Relaxed structures: Bi2OS2

In Bi2OS2, a fraction x of the Bi atoms was replaced by Sb. Every composition used one cell of 20 atoms with 8 of these sites, and the atoms and the lattice relaxed.

Bi2OS2 (P4/nmm), relaxed in r2SCAN+D3(BJ) (VASP):
{"group": "P4/nmm", "origin": 2, "cell": {"a": 3.947, "c": 13.905}, "sites": [["Bi", "2c", 0.25, 0.25, 0.3671], ["Bi", "2c", 0.25, 0.25, 0.9098], ["O", "2a", 0.25, 0.75, 0], ["S", "2c", 0.25, 0.25, 0.1873], ["S", "2c", 0.25, 0.25, 0.6059]]}

Bi7SbO4S8 (I4mm), relaxed in rev-vdW-DF2 (VASP):
{"group": "I4mm", "cell": {"a": 5.591, "c": 27.866}, "sites": [["Bi", "2a", 0, 0, 0.0661], ["Bi", "2a", 0, 0, 0.2977], ["Bi", "2a", 0, 0, 0.5649], ["Bi", "4b", 0, 0.5, 0.204], ["Bi", "4b", 0, 0.5, 0.4332], ["O", "8c", 0.2443, 0.2443, 0.7505], ["S", "2a", 0, 0, 0.158], ["S", "2a", 0, 0, 0.4483], ["S", "2a", 0, 0, 0.656], ["S", "2a", 0, 0, 0.9511], ["S", "4b", 0, 0.5, 0.0526], ["S", "4b", 0, 0.5, 0.343], ["Sb", "2a", 0, 0, 0.7903]]}

Bi3Sb5O4S8 (Imm2), relaxed in rev-vdW-DF2 (VASP):
{"group": "Imm2", "cell": {"a": 5.524, "b": 5.532, "c": 27.168}, "sites": [["Bi", "2a", 0, 0, 0.4371], ["Bi", "2a", 0, 0, 0.6997], ["Bi", "2b", 0, 0.5, 0.3006], ["O", "8e", 0.2491, 0.2598, 0.7496], ["S", "2a", 0, 0, 0.0549], ["S", "2a", 0, 0, 0.3438], ["S", "2a", 0, 0, 0.5583], ["S", "2a", 0, 0, 0.8447], ["S", "2b", 0, 0.5, 0.1556], ["S", "2b", 0, 0.5, 0.4416], ["S", "2b", 0, 0.5, 0.6536], ["S", "2b", 0, 0.5, 0.9466], ["Sb", "2a", 0, 0, 0.2082], ["Sb", "2a", 0, 0, 0.9347], ["Sb", "2b", 0, 0.5, 0.0659], ["Sb", "2b", 0, 0.5, 0.5648], ["Sb", "2b", 0, 0.5, 0.792]]}

BiSb7O4S8 (I4mm), relaxed in rev-vdW-DF2 (VASP):
{"group": "I4mm", "cell": {"a": 5.486, "c": 26.917}, "sites": [["Bi", "2a", 0, 0, 0.1981], ["O", "8c", 0.2449, 0.2449, 0.7508], ["S", "2a", 0, 0, 0.0612], ["S", "2a", 0, 0, 0.3436], ["S", "2a", 0, 0, 0.5563], ["S", "2a", 0, 0, 0.8456], ["S", "4b", 0, 0.5, 0.155], ["S", "4b", 0, 0.5, 0.4441], ["Sb", "2a", 0, 0, 0.4338], ["Sb", "2a", 0, 0, 0.7072], ["Sb", "2a", 0, 0, 0.935], ["Sb", "4b", 0, 0.5, 0.0638], ["Sb", "4b", 0, 0.5, 0.2951]]}

Sb2OS2 (P4/nmm), relaxed in r2SCAN+D3(BJ) (VASP):
{"group": "P4/nmm", "origin": 2, "cell": {"a": 3.83, "c": 13.405}, "sites": [["O", "2a", 0.25, 0.75, 0], ["S", "2c", 0.25, 0.25, 0.1872], ["S", "2c", 0.25, 0.25, 0.6183], ["Sb", "2c", 0.25, 0.25, 0.3668], ["Sb", "2c", 0.25, 0.25, 0.9093]]}

Sb2OS2 (P4/nmm), relaxed in rev-vdW-DF2 (VASP):
{"group": "P4/nmm", "origin": 2, "cell": {"a": 3.865, "c": 13.411}, "sites": [["O", "2a", 0.25, 0.75, 0], ["S", "2c", 0.25, 0.25, 0.1878], ["S", "2c", 0.25, 0.25, 0.6143], ["Sb", "2c", 0.25, 0.25, 0.3697], ["Sb", "2c", 0.25, 0.25, 0.9084]]}
